Crystal record: TiHg2Cu3 (P-3m1)

This crystal was derived from AuCu (P4/mmm) by replacing Au by Pd, then replacing 66.7% of the Pd by Hg in an ordered pattern, then replacing Pd by Ti.

The geometry is from r2SCAN (our DFT code, 500 eV cutoff) under symmetry constraints. Values from the hybrid HSE06 (our DFT code), PBEsol (our DFT code) and r2SCAN+SOC (our DFT code) follow a separate relaxation.

Computing times, on virtual CPUs of a shared AMD EPYC server
Method | k-points | One run
r2SCAN (our DFT code) | 9×9×7 | 37 s on 1 CPU
PBEsol (our DFT code) | 9×9×7 | 28 s on 1 CPU
mTASK (VASP) | 9×9×7 | not given
r2SCAN+SOC (our DFT code) | 9×9×7 | 76 s on 2 CPUs
HSE06 (our DFT code) | 7×7×6 | 33 s on 4 CPUs
One run is the wall time to compute the 6-atom cell from scratch, at fixed geometry with those k-points, plus any analysis of its bands, orbitals and charges, which differs between methods.

A machine-learned potential finds that this structure, once disturbed, distorts and gains at least 7 meV per atom. HSE06 tends to make a metal's bands too wide and its moments too large, so a GGA is often nearer to measurement. The density of states is a broadened average over interpolated bands, and can be 20% or more from the value at the Fermi level itself.

data_TiHg2Cu3
_symmetry_space_group_name_H-M 'P-3m1'
_symmetry_Int_Tables_number 164
_cell_length_a 4.404
_cell_length_b 4.404
_cell_length_c 5.459
_cell_angle_alpha 90
_cell_angle_beta 90
_cell_angle_gamma 120
loop_
_atom_site_label
_atom_site_fract_x
_atom_site_fract_y
_atom_site_fract_z
Cu1 0 0 0
Cu2 0.6667 0.3333 0.3214
Hg1 0.3333 0.6667 0.1896
Ti1 0 0 0.5

Property | r2SCAN | HSE06 | PBEsol | r2SCAN+SOC
Formation energy (eV/atom) | 0.109 | 0.070 | 0.050 | 0.059
Volume per atom (Å³) | 15.28 | 15.46 | 14.96 | 15.20
Bulk modulus (GPa) | n/a | 115 | 129 | n/a
Density of states at E_F (states/eV per atom) | 0.58 | 0.33 | 0.62 | 0.60
Shear modulus (GPa) | n/a | n/a | 26 | n/a
Debye temperature from elasticity (K) | n/a | n/a | 204 | n/a

It has no band gap in r2SCAN, and the states at the Fermi level are mainly Ti d. It has none in HSE06 either.

At 0 K, r2SCAN finds no imaginary vibration at the zone centre, though the machine-learned potential PET-OMat-S finds it unstable, with imaginary vibration in a supercell of 48 atoms (down to 26i cm⁻¹). In r2SCAN it is unstable against its elements.